Relaxed structures: SbSnPS6

In SbSnPS6, one Sb atom in 4 was replaced by Cd or Pb. All runs used one cell of 36 atoms, in which the atoms and the lattice relaxed.

SbSnPS6 (R3), relaxed in LDA (CP2K):
{"group": "R3", "cell": {"a": 6.214, "c": 16.178}, "sites": [["P", "3a", 0, 0, 0.3598], ["S", "9b", 0.0149, 0.5811, 0.1084], ["S", "9b", 0.0624, 0.3558, 0.9416], ["Sb", "3a", 0, 0, 0.153], ["Sn", "3a", 0, 0, 0.6714]]}

Cd substituting for Sb in SbSnPS6 (R3), 1 in 4, relaxed in r2SCAN (VASP):
{"group": "R3", "cell": {"a": 12.481, "c": 17.18}, "sites": [["Cd", "3a", 0, 0, 0.1512], ["P", "3a", 0, 0, 0.3551], ["P", "9b", 0.1675, 0.3371, 0.6909], ["S", "9b", 0.0099, 0.8606, 0.2787], ["S", "9b", 0.0131, 0.3186, 0.6108], ["S", "9b", 0.0132, 0.8195, 0.6126], ["S", "9b", 0.0412, 0.1786, 0.77], ["S", "9b", 0.0447, 0.6783, 0.77], ["S", "9b", 0.1401, 0.4668, 0.7656], ["S", "9b", 0.1571, 0.033, 0.4376], ["S", "9b", 0.1795, 0.6935, 0.6097], ["Sb", "9b", 0.004, 0.5015, 0.1639], ["Sn", "3a", 0, 0, 0.6769], ["Sn", "9b", 0.1661, 0.8301, 0.0077]]}

Cd substituting for Sb in SbSnPS6 (R3), 1 in 4, relaxed in PBEsol (VASP):
{"group": "R3", "cell": {"a": 12.397, "c": 16.672}, "sites": [["Cd", "3a", 0, 0, 0.1486], ["P", "3a", 0, 0, 0.3583], ["P", "9b", 0.1667, 0.3369, 0.6908], ["S", "9b", 0.0107, 0.3149, 0.6089], ["S", "9b", 0.0116, 0.8158, 0.6114], ["S", "9b", 0.0157, 0.8637, 0.2784], ["S", "9b", 0.044, 0.1785, 0.7735], ["S", "9b", 0.0492, 0.6784, 0.7735], ["S", "9b", 0.1383, 0.4662, 0.768], ["S", "9b", 0.1584, 0.04, 0.4425], ["S", "9b", 0.1794, 0.1503, 0.9401], ["Sb", "9b", 0.0051, 0.5029, 0.1587], ["Sn", "3a", 0, 0, 0.6755], ["Sn", "9b", 0.1653, 0.8294, 0.0053]]}

Cd substituting for Sb in SbSnPS6 (R3), 1 in 4, relaxed in LDA (CP2K):
{"group": "R3", "cell": {"a": 12.306, "c": 16.42}, "sites": [["Cd", "3a", 0, 0, 0.1448], ["P", "3a", 0, 0, 0.3577], ["P", "9b", 0.1667, 0.3369, 0.6915], ["S", "9b", 0.0085, 0.3128, 0.609], ["S", "9b", 0.0094, 0.8136, 0.611], ["S", "9b", 0.0173, 0.8633, 0.2774], ["S", "9b", 0.0458, 0.1772, 0.775], ["S", "9b", 0.0504, 0.6769, 0.7751], ["S", "9b", 0.1361, 0.4651, 0.7699], ["S", "9b", 0.1592, 0.0421, 0.4433], ["S", "9b", 0.1771, 0.148, 0.9401], ["Sb", "9b", 0.0048, 0.5027, 0.1563], ["Sn", "3a", 0, 0, 0.6744], ["Sn", "9b", 0.1653, 0.8295, 0.0044]]}

Pb substituting for Sb in SbSnPS6 (R3), 1 in 4, relaxed in r2SCAN (VASP):
{"group": "R3", "cell": {"a": 12.558, "c": 17.325}, "sites": [["P", "3a", 0, 0, 0.3598], ["P", "9b", 0.0006, 0.4991, 0.3567], ["Pb", "3a", 0, 0, 0.1514], ["S", "9b", 0.0103, 0.8596, 0.2838], ["S", "9b", 0.0128, 0.8165, 0.6086], ["S", "9b", 0.013, 0.3621, 0.2755], ["S", "9b", 0.0414, 0.1732, 0.7636], ["S", "9b", 0.047, 0.6786, 0.7699], ["S", "9b", 0.1242, 0.4473, 0.7674], ["S", "9b", 0.1557, 0.0299, 0.4393], ["S", "9b", 0.18, 0.6935, 0.6131], ["Sb", "9b", 0.0011, 0.5012, 0.1639], ["Sn", "3a", 0, 0, 0.6691], ["Sn", "9b", 0.1668, 0.8313, 0.01]]}

Pb substituting for Sb in SbSnPS6 (R3), 1 in 4, relaxed in PBEsol (VASP):
{"group": "R3", "cell": {"a": 12.504, "c": 16.503}, "sites": [["P", "3a", 0, 0, 0.3591], ["P", "9b", 0.0011, 0.4992, 0.3586], ["Pb", "3a", 0, 0, 0.1395], ["S", "9b", 0.0122, 0.813, 0.6074], ["S", "9b", 0.014, 0.3158, 0.6072], ["S", "9b", 0.0143, 0.8629, 0.2787], ["S", "9b", 0.0467, 0.1718, 0.7708], ["S", "9b", 0.051, 0.678, 0.7752], ["S", "9b", 0.1173, 0.4419, 0.7737], ["S", "9b", 0.1556, 0.0357, 0.4434], ["S", "9b", 0.1788, 0.1483, 0.9444], ["Sb", "9b", 0.1663, 0.3336, 0.4901], ["Sn", "3a", 0, 0, 0.6671], ["Sn", "9b", 0.1668, 0.8304, 0.0074]]}

Pb substituting for Sb in SbSnPS6 (R3), 1 in 4, relaxed in LDA (CP2K):
{"group": "R3", "cell": {"a": 12.411, "c": 16.194}, "sites": [["P", "3a", 0, 0, 0.3582], ["P", "9b", 0.0005, 0.4992, 0.3595], ["Pb", "3a", 0, 0, 0.1375], ["S", "9b", 0.0102, 0.8114, 0.6077], ["S", "9b", 0.0119, 0.3134, 0.6072], ["S", "9b", 0.0166, 0.8631, 0.2767], ["S", "9b", 0.049, 0.1722, 0.7738], ["S", "9b", 0.0519, 0.676, 0.7767], ["S", "9b", 0.1178, 0.4436, 0.7755], ["S", "9b", 0.1567, 0.0386, 0.4439], ["S", "9b", 0.1766, 0.1463, 0.9435], ["Sb", "9b", 0.1667, 0.3335, 0.487], ["Sn", "3a", 0, 0, 0.6682], ["Sn", "9b", 0.1671, 0.8308, 0.006]]}
